Relaxed structures: TiNb2N3

Films of TiNb2N3 with (11-20) faces were cut to different thicknesses. Each has the bulk's composition, and bare surfaces. The in-plane lattice was held at the bulk's, and all atoms relaxed.

TiNb2N3 (P-6m2), relaxed in r2SCAN:
{"group": "P-6m2", "cell": {"a": 2.936, "c": 8.425}, "sites": [["N", "1c", "1/3", "2/3", 0], ["N", "2h", "1/3", "2/3", 0.3383], ["Nb", "2i", "2/3", "1/3", 0.1711], ["Ti", "1f", "2/3", "1/3", 0.5]]}

The (11-20) surface of TiNb2N3 (P-6m2), 4.4 Å film, relaxed in r2SCAN:
18
Lattice="8.4248 0 0 0 5.0852 0 0 0 15.9165" pbc="T T F"
N 0 0.722 6.618
N 2.812 0.748 6.637
N 5.613 0.748 6.637
Nb 1.413 4.331 6.569
Nb 7.011 4.331 6.569
Ti 4.212 4.449 6.651
Ti 4.212 1.636 7.958
Nb 1.427 1.686 7.958
Nb 6.997 1.686 7.958
N 0 3.35 7.958
N 2.829 3.376 7.958
N 5.596 3.376 7.958
N 0 0.722 9.299
N 2.812 0.748 9.28
N 5.613 0.748 9.28
Nb 1.413 4.331 9.347
Nb 7.011 4.331 9.347
Ti 4.212 4.449 9.266

The (11-20) surface of TiNb2N3 (P-6m2), 4.4 Å film, relaxed in PBEsol:
18
Lattice="8.3744 0 0 0 5.0518 0 0 0 15.9165" pbc="T T F"
N 0 0.722 6.628
Nb 1.411 4.303 6.579
Nb 6.964 4.303 6.579
Ti 4.187 4.398 6.65
N 2.797 0.739 6.654
N 5.577 0.739 6.654
Ti 4.187 1.619 7.958
Nb 1.416 1.683 7.958
Nb 6.958 1.683 7.958
N 0 3.343 7.958
N 2.814 3.366 7.958
N 5.56 3.366 7.958
N 0 0.722 9.289
N 2.797 0.739 9.263
N 5.577 0.739 9.263
Nb 1.411 4.303 9.337
Nb 6.964 4.303 9.337
Ti 4.187 4.398 9.267

The (11-20) surface of TiNb2N3 (P-6m2), 5.8 Å film, relaxed in r2SCAN:
24
Lattice="8.4248 0 0 0 5.0852 0 0 0 17.3748" pbc="T T F"
N 0 0.723 6.633
Nb 1.423 4.354 6.572
Nb 7.002 4.354 6.572
N 2.823 0.731 6.674
N 5.601 0.731 6.674
Ti 4.212 4.447 6.678
Nb 1.432 1.687 7.943
Ti 4.212 1.663 7.948
Nb 6.993 1.687 7.943
N 0 3.361 7.899
N 2.821 3.386 7.901
N 5.604 3.386 7.901
Nb 1.432 4.23 9.432
Ti 4.212 4.206 9.427
Nb 6.993 4.23 9.432
N 0 0.818 9.476
N 2.821 0.844 9.474
N 5.604 0.844 9.474
Ti 4.212 1.904 10.697
N 0 3.265 10.742
N 2.823 3.274 10.701
N 5.601 3.274 10.701
Nb 1.423 1.811 10.802
Nb 7.002 1.811 10.802

The (11-20) surface of TiNb2N3 (P-6m2), 5.8 Å film, relaxed in PBEsol:
24
Lattice="8.3744 0 0 0 5.0518 0 0 0 17.3748" pbc="T T F"
N 0 0.716 6.644
Nb 1.421 4.319 6.586
Nb 6.954 4.319 6.586
N 2.814 0.722 6.692
N 5.561 0.722 6.692
Ti 4.187 4.39 6.68
Nb 1.423 1.68 7.945
Ti 4.187 1.662 7.94
Nb 6.951 1.68 7.945
N 0 3.354 7.918
N 2.806 3.373 7.924
N 5.568 3.373 7.924
Nb 1.423 4.206 9.43
Ti 4.187 4.188 9.435
Nb 6.951 4.206 9.43
N 0 0.828 9.456
N 2.806 0.847 9.451
N 5.568 0.847 9.451
Ti 4.187 1.864 10.694
N 0 3.241 10.731
N 2.814 3.248 10.683
N 5.561 3.248 10.683
Nb 1.421 1.793 10.789
Nb 6.954 1.793 10.789

The (11-20) surface of TiNb2N3 (P-6m2), 7.3 Å film, relaxed in r2SCAN:
30
Lattice="8.4248 0 0 0 5.0852 0 0 0 18.8331" pbc="T T F"
N 0 0.711 6.631
Nb 1.419 4.34 6.561
Nb 7.006 4.34 6.561
N 2.811 0.722 6.668
N 5.614 0.722 6.668
Ti 4.212 4.444 6.694
Ti 4.212 1.646 7.947
Nb 1.432 1.701 7.938
Nb 6.993 1.701 7.938
N 0 3.37 7.911
N 2.828 3.379 7.917
N 5.597 3.379 7.917
N 0 0.873 9.417
N 2.83 0.878 9.417
N 5.595 0.878 9.417
Nb 1.431 4.236 9.417
Nb 6.994 4.236 9.417
Ti 4.212 4.269 9.417
Ti 4.212 1.646 10.887
Nb 1.432 1.701 10.895
Nb 6.993 1.701 10.895
N 0 3.37 10.922
N 2.828 3.379 10.916
N 5.597 3.379 10.916
Ti 4.212 4.444 12.139
N 0 0.711 12.202
N 2.811 0.722 12.165
N 5.614 0.722 12.165
Nb 1.419 4.34 12.273
Nb 7.006 4.34 12.273

The (11-20) surface of TiNb2N3 (P-6m2), 7.3 Å film, relaxed in PBEsol:
30
Lattice="8.3744 0 0 0 5.0518 0 0 0 18.8331" pbc="T T F"
Nb 1.417 4.305 6.576
Nb 6.958 4.305 6.576
N 0 0.704 6.65
N 2.8 0.715 6.695
N 5.574 0.715 6.695
Ti 4.187 4.393 6.695
Nb 1.422 1.691 7.946
Nb 6.952 1.691 7.946
N 0 3.358 7.927
N 2.811 3.365 7.936
N 5.563 3.365 7.936
Ti 4.187 1.64 7.95
N 0 0.872 9.417
N 2.814 0.87 9.417
N 5.561 0.87 9.417
Nb 1.422 4.213 9.417
Ti 4.187 4.239 9.417
Nb 6.952 4.213 9.417
Ti 4.187 1.64 10.883
Nb 1.422 1.691 10.887
Nb 6.952 1.691 10.887
N 0 3.358 10.906
N 2.811 3.365 10.897
N 5.563 3.365 10.897
N 2.8 0.715 12.138
N 5.574 0.715 12.138
Ti 4.187 4.393 12.138
N 0 0.704 12.183
Nb 1.417 4.305 12.257
Nb 6.958 4.305 12.257

The (11-20) surface of TiNb2N3 (P-6m2), 8.7 Å film, relaxed in r2SCAN:
36
Lattice="8.4248 0 0 0 5.0852 0 0 0 20.2913" pbc="T T F"
Nb 1.415 4.337 6.549
Nb 7.01 4.337 6.549
N 0 0.714 6.621
N 2.808 0.723 6.659
N 5.617 0.723 6.659
Ti 4.212 4.448 6.684
Nb 1.433 1.692 7.933
Ti 4.212 1.65 7.943
Nb 6.991 1.692 7.933
N 0 3.361 7.906
N 2.826 3.378 7.907
N 5.599 3.378 7.907
N 0 0.862 9.416
N 2.834 0.869 9.427
N 5.591 0.869 9.427
Nb 1.433 4.244 9.412
Ti 4.212 4.248 9.417
Nb 6.991 4.244 9.412
Nb 1.433 1.701 10.879
Ti 4.212 1.706 10.874
Nb 6.991 1.701 10.879
N 0 3.404 10.875
N 2.834 3.411 10.864
N 5.591 3.411 10.864
Ti 4.212 4.193 12.349
N 0 0.818 12.386
N 2.826 0.835 12.385
N 5.599 0.835 12.385
Nb 1.433 4.234 12.358
Nb 6.991 4.234 12.358
Ti 4.212 1.906 13.607
N 2.808 3.266 13.633
N 5.617 3.266 13.633
Nb 1.415 1.795 13.743
Nb 7.01 1.795 13.743
N 0 3.257 13.67

The (11-20) surface of TiNb2N3 (P-6m2), 8.7 Å film, relaxed in PBEsol:
36
Lattice="8.3744 0 0 0 5.0518 0 0 0 20.2913" pbc="T T F"
N 0 0.706 6.64
Nb 1.413 4.301 6.572
Nb 6.961 4.301 6.572
N 2.801 0.714 6.685
N 5.574 0.714 6.685
Ti 4.187 4.389 6.682
Ti 4.187 1.642 7.937
Nb 1.425 1.683 7.941
Nb 6.95 1.683 7.941
N 0 3.35 7.933
N 2.812 3.367 7.938
N 5.562 3.367 7.938
N 0 0.862 9.417
N 2.817 0.864 9.423
N 5.557 0.864 9.423
Nb 1.425 4.22 9.417
Ti 4.187 4.218 9.422
Nb 6.95 4.22 9.417
Nb 1.425 1.694 10.874
Ti 4.187 1.692 10.869
Nb 6.95 1.694 10.874
N 0 3.388 10.874
N 2.817 3.39 10.868
N 5.557 3.39 10.868
Nb 1.425 4.209 12.35
Nb 6.95 4.209 12.35
N 0 0.824 12.358
N 2.812 0.841 12.353
N 5.562 0.841 12.353
Ti 4.187 4.168 12.354
Ti 4.187 1.863 13.609
N 2.801 3.24 13.607
N 5.574 3.24 13.607
Nb 1.413 1.775 13.719
Nb 6.961 1.775 13.719
N 0 3.232 13.652
